Relaxed structures: SnGeSe4

One point defect at a time was put into SnGeSe4: Se-on-Ge antisite; Se vacancy (next to 3 Sn); Se vacancy (next to 3 Ge). The perfect cell has 24 atoms. Its lattice was held, and the atoms relaxed.

A neutral Se-on-Ge antisite in SnGeSe4 (P-3m1), 24-atom cell, relaxed in r2SCAN+D3(BJ) (VASP):
{"group": "P-3m1", "cell": {"a": 7.425, "c": 12.341}, "sites": [["Ge", "3e", 0, 0.5, 0], ["Se", "1a", 0, 0, 0], ["Se", "2d", "1/3", "2/3", 0.3696], ["Se", "2d", "1/3", "2/3", 0.8816], ["Se", "6i", 0.1666, 0.3332, 0.6307], ["Se", "6i", 0.1725, 0.345, 0.1206], ["Sn", "1b", 0, 0, 0.5], ["Sn", "3f", 0, 0.5, 0.5]]}

A neutral Se-on-Ge antisite in SnGeSe4 (P-3m1), 24-atom cell, relaxed in PBE+D3(BJ) (VASP):
{"group": "P-3m1", "cell": {"a": 7.466, "c": 11.808}, "sites": [["Ge", "3e", 0, 0.5, 0], ["Se", "1a", 0, 0, 0], ["Se", "2d", "1/3", "2/3", 0.3618], ["Se", "2d", "1/3", "2/3", 0.8751], ["Se", "6i", 0.1666, 0.3332, 0.6384], ["Se", "6i", 0.1714, 0.3428, 0.1275], ["Sn", "1b", 0, 0, 0.5], ["Sn", "3f", 0, 0.5, 0.5]]}

A neutral Se vacancy (next to 3 Sn) in SnGeSe4 (P-3m1), 24-atom cell, relaxed in r2SCAN+D3(BJ) (VASP):
23
Lattice="3.7123 -6.4298 0 3.7123 6.4298 0 0 0 12.341" pbc="T T T"
Ge 3.694 -0.044 0.035
Ge 5.553 3.174 0.047
Ge 3.701 6.386 0.035
Ge 1.841 3.171 0.056
Se 3.689 -2.19 1.519
Se 1.841 0.981 1.492
Se 5.553 1.043 1.495
Se 3.706 4.24 1.519
Se 3.823 -4.505 4.523
Se 3.572 1.925 4.523
Se 5.553 -1.055 4.594
Sn 1.841 -2.942 5.744
Sn 5.553 -3.217 6.155
Sn 3.84 0.108 6.385
Sn 7.267 0.108 6.385
Se 3.718 -2.091 7.759
Se 1.841 1.076 7.846
Se 5.553 1.477 7.763
Se 3.677 4.339 7.759
Se 3.71 -4.311 10.924
Se 1.841 -1.138 10.916
Se 5.553 -1.095 10.928
Se 3.685 2.119 10.924

A neutral Se vacancy (next to 3 Sn) in SnGeSe4 (P-3m1), 24-atom cell, relaxed in PBE+D3(BJ) (VASP):
23
Lattice="3.7332 -6.4661 0 3.7332 6.4661 0 0 0 11.8077" pbc="T T T"
Ge 3.713 -0.076 0.031
Ge 5.585 3.163 0.048
Ge 3.723 6.39 0.031
Ge 1.852 3.157 0.104
Se 1.852 0.909 1.524
Se 5.585 1.027 1.511
Se 3.692 -2.225 1.557
Se 3.744 4.241 1.557
Se 3.844 -4.468 4.201
Se 3.592 1.998 4.201
Se 5.585 -1.031 4.283
Sn 1.852 -2.932 5.479
Sn 5.585 -3.201 5.886
Sn 3.851 0.136 6.078
Sn 7.319 0.136 6.078
Se 3.728 -2.079 7.502
Se 5.585 1.509 7.484
Se 3.709 4.387 7.502
Se 1.852 1.101 7.582
Se 3.752 -4.346 10.387
Se 1.852 -1.179 10.365
Se 5.585 -1.135 10.387
Se 3.684 2.12 10.387

A neutral Se vacancy (next to 3 Ge) in SnGeSe4 (P-3m1), 24-atom cell, relaxed in r2SCAN+D3(BJ) (VASP):
{"group": "P3m1", "cell": {"a": 7.425, "c": 12.341}, "sites": [["Ge", "1b", "1/3", "2/3", 0.0043], ["Ge", "3d", 0.3535, 0.1768, 0.9951], ["Se", "1a", 0, 0, 0.6305], ["Se", "1c", "2/3", "1/3", 0.3696], ["Se", "1c", "2/3", "1/3", 0.8758], ["Se", "3d", 0.0024, 0.5012, 0.6298], ["Se", "3d", 0.1656, 0.3312, 0.3682], ["Se", "3d", 0.1667, 0.3334, 0.884], ["Se", "3d", 0.501, 0.0021, 0.1223], ["Sn", "1b", "1/3", "2/3", 0.4971], ["Sn", "3d", 0.3331, 0.1666, 0.4999]]}

A neutral Se vacancy (next to 3 Ge) in SnGeSe4 (P-3m1), 24-atom cell, relaxed in PBE+D3(BJ) (VASP):
{"group": "P3m1", "cell": {"a": 7.466, "c": 11.808}, "sites": [["Ge", "1b", "1/3", "2/3", 0.0048], ["Ge", "3d", 0.3537, 0.1768, 0.9963], ["Se", "1a", 0, 0, 0.6388], ["Se", "1c", "2/3", "1/3", 0.3627], ["Se", "1c", "2/3", "1/3", 0.8695], ["Se", "3d", 0.0066, 0.5033, 0.6368], ["Se", "3d", 0.1636, 0.3271, 0.3592], ["Se", "3d", 0.1652, 0.3304, 0.8786], ["Se", "3d", 0.5012, 0.0023, 0.1307], ["Sn", "1b", "1/3", "2/3", 0.4923], ["Sn", "3d", 0.3331, 0.1665, 0.5008]]}
